Relaxed structures: Bi4Ti3O12

Hydrostatic pressure was applied to Bi4Ti3O12. The atoms and the lattice relaxed at each pressure.

Bi4Ti3O12 (C2/m), at 4 GPa, relaxed in PBE (VASP):
{"group": "C2/m", "cell": {"a": 5.472, "b": 5.397, "c": 16.606, "beta": 97.72}, "sites": [["Bi", "4i", 0.1287, 0, 0.1339], ["Bi", "4i", 0.2337, 0, 0.4226], ["O", "4e", 0.25, 0.25, 0], ["O", "4h", 0, 0.2481, 0.5], ["O", "4i", 0.0304, 0.5, 0.1202], ["O", "4i", 0.161, 0.5, 0.3671], ["O", "8j", 0.1588, 0.2589, 0.7646], ["Ti", "2b", 0, 0.5, 0], ["Ti", "4i", 0.1255, 0.5, 0.2593]]}

Bi4Ti3O12 (C2/m), at 8 GPa, relaxed in PBE (VASP):
{"group": "C2/m", "cell": {"a": 5.423, "b": 5.366, "c": 16.322, "beta": 98.65}, "sites": [["Bi", "4i", 0.1278, 0, 0.1347], ["Bi", "4i", 0.2196, 0, 0.4217], ["O", "4e", 0.25, 0.25, 0], ["O", "4h", 0, 0.249, 0.5], ["O", "4i", 0.037, 0.5, 0.1216], ["O", "4i", 0.1813, 0.5, 0.3709], ["O", "8j", 0.1466, 0.258, 0.7628], ["Ti", "2b", 0, 0.5, 0], ["Ti", "4i", 0.1352, 0.5, 0.2616]]}

Bi4Ti3O12 (C2/m), at 12 GPa, relaxed in PBE (VASP):
{"group": "C2/m", "cell": {"a": 5.387, "b": 5.342, "c": 16.077, "beta": 98.98}, "sites": [["Bi", "4i", 0.1229, 0, 0.135], ["Bi", "4i", 0.216, 0, 0.4209], ["O", "4e", 0.25, 0.25, 0], ["O", "4h", 0, 0.2494, 0.5], ["O", "4i", 0.0398, 0.5, 0.1225], ["O", "4i", 0.1861, 0.5, 0.3733], ["O", "8j", 0.1421, 0.2571, 0.7619], ["Ti", "2b", 0, 0.5, 0], ["Ti", "4i", 0.1374, 0.5, 0.2627]]}
